Relaxed structures: HgTe

In HgTe, every Hg atom was replaced by Zn, Ge, Cd or Sn. Each began in the structure of HgTe, and the atoms and the lattice relaxed within its symmetry.

HgTe (Fm-3m), unstable to distortion according to a learned potential, relaxed in PBE (GPAW):
{"group": "Fm-3m", "cell": {"a": 6.139}, "sites": [["Hg", "4a", 0, 0, 0], ["Te", "4b", 0, 0, 0.5]]}

ZnTe (Fm-3m), unstable to distortion according to a learned potential, relaxed in PBE (GPAW):
{"group": "Fm-3m", "cell": {"a": 5.757}, "sites": [["Te", "4b", 0, 0, 0.5], ["Zn", "4a", 0, 0, 0]]}

GeTe (Fm-3m), unstable to distortion according to a learned potential, relaxed in PBE (GPAW):
{"group": "Fm-3m", "cell": {"a": 5.998}, "sites": [["Ge", "4a", 0, 0, 0], ["Te", "4b", 0, 0, 0.5]]}

CdTe (Fm-3m), held on the lattice of HgTe, relaxed in PBE (GPAW):
{"group": "Fm-3m", "cell": {"a": 6.139}, "sites": [["Cd", "4a", 0, 0, 0], ["Te", "4b", 0, 0, 0.5]]}

CdTe (Fm-3m), held on the lattice of HgTe, relaxed in PBEsol (VASP):
{"group": "Fm-3m", "cell": {"a": 6.009}, "sites": [["Cd", "4a", 0, 0, 0], ["Te", "4b", 0, 0, 0.5]]}

CdTe (Fm-3m), held on the lattice of HgTe, relaxed in r2SCAN (VASP):
{"group": "Fm-3m", "cell": {"a": 6.097}, "sites": [["Cd", "4a", 0, 0, 0], ["Te", "4b", 0, 0, 0.5]]}

CdTe (Fm-3m), held on the lattice of HgTe, relaxed in LDA (SIESTA):
{"group": "Fm-3m", "cell": {"a": 5.953}, "sites": [["Cd", "4a", 0, 0, 0], ["Te", "4b", 0, 0, 0.5]]}
